Relaxed structures: GeSe2

A second layer was laid on a sheet of GeSe2, in different stackings. The atoms and the in-plane lattice relaxed, and the threefold axis kept the layers from sliding.

A sheet of GeSe2, relaxed in PBE+D3(BJ) (GPAW):
3
Lattice="3.5816 0 0 -1.7908 3.1018 0 0 0 16.0463" pbc="T T F"
Se 1.791 1.034 6.503
Ge 0 0 8.023
Se 0 2.068 9.543

A sheet of GeSe2, relaxed in r2SCAN+D3(BJ) (GPAW):
3
Lattice="3.5805 0 0 -1.7902 3.1008 0 0 0 16.0463" pbc="T T F"
Se 1.79 1.034 6.529
Ge 0 0 8.023
Se 0 2.067 9.517

A sheet of GeSe2, two layers, parallel, Se over Se, relaxed in PBE+D3(BJ) (GPAW):
6
Lattice="3.5776 0 0 -1.7888 3.0983 0 0 0 22.7433" pbc="T T F"
Se 1.789 1.033 6.51
Ge 0 0 8.032
Se 0 2.066 9.555
Se 0 2.066 13.188
Ge 1.789 1.033 14.712
Se 0 0 16.233

A sheet of GeSe2, two layers, parallel, Se over Se, relaxed in r2SCAN+D3(BJ) (GPAW):
6
Lattice="3.5781 0 0 -1.789 3.0987 0 0 0 22.7433" pbc="T T F"
Se 1.789 1.033 6.503
Ge 0 0 7.997
Se 0 2.066 9.491
Se 0 2.066 13.252
Ge 1.789 1.033 14.746
Se 0 0 16.24

A sheet of GeSe2, two layers, parallel, Se over a deeper Se, relaxed in PBE+D3(BJ) (GPAW):
6
Lattice="3.5858 0 0 -1.7929 3.1054 0 0 0 22.0433" pbc="T T F"
Se 1.793 1.035 6.522
Ge 0 0 8.041
Se 0 2.07 9.563
Se 1.793 1.035 12.48
Ge 0 0 14.002
Se 0 2.07 15.521

A sheet of GeSe2, two layers, parallel, Se over a deeper Se, relaxed in r2SCAN+D3(BJ) (GPAW):
6
Lattice="3.5818 0 0 -1.7909 3.102 0 0 0 22.0433" pbc="T T F"
Se 1.791 1.034 6.424
Ge 0 0 7.916
Se 0 2.068 9.411
Se 1.791 1.034 12.633
Ge 0 0 14.127
Se 0 2.068 15.619

A sheet of GeSe2, two layers, turned 180°, Se over Se, relaxed in PBE+D3(BJ) (GPAW):
6
Lattice="3.5761 0 0 -1.7881 3.097 0 0 0 22.7433" pbc="T T F"
Se 1.788 1.032 6.479
Ge 0 0 8.003
Se 0 2.065 9.527
Se 0 2.065 13.217
Ge 0 0 14.74
Se 1.788 1.032 16.264

A sheet of GeSe2, two layers, turned 180°, Se over Se, relaxed in r2SCAN+D3(BJ) (GPAW):
6
Lattice="3.5775 0 0 -1.7887 3.0982 0 0 0 22.7433" pbc="T T F"
Se 1.789 1.033 6.463
Ge 0 0 7.957
Se 0 2.065 9.451
Se 0 2.065 13.292
Ge 0 0 14.786
Se 1.789 1.033 16.28

A sheet of GeSe2, two layers, turned 180°, Se over a deeper Se, relaxed in PBE+D3(BJ) (GPAW):
6
Lattice="3.5894 0 0 -1.7947 3.1085 0 0 0 22.0433" pbc="T T F"
Se 1.795 1.036 6.554
Ge 0 0 8.069
Se 0 2.072 9.588
Se 1.795 1.036 12.451
Ge 0 2.072 13.977
Se 0 0 15.49

A sheet of GeSe2, two layers, turned 180°, Se over a deeper Se, relaxed in r2SCAN+D3(BJ) (GPAW):
6
Lattice="3.583 0 0 -1.7915 3.103 0 0 0 22.0433" pbc="T T F"
Se 1.792 1.034 6.455
Ge 0 0 7.948
Se 0 2.069 9.441
Se 1.792 1.034 12.602
Ge 0 2.069 14.096
Se 0 0 15.587
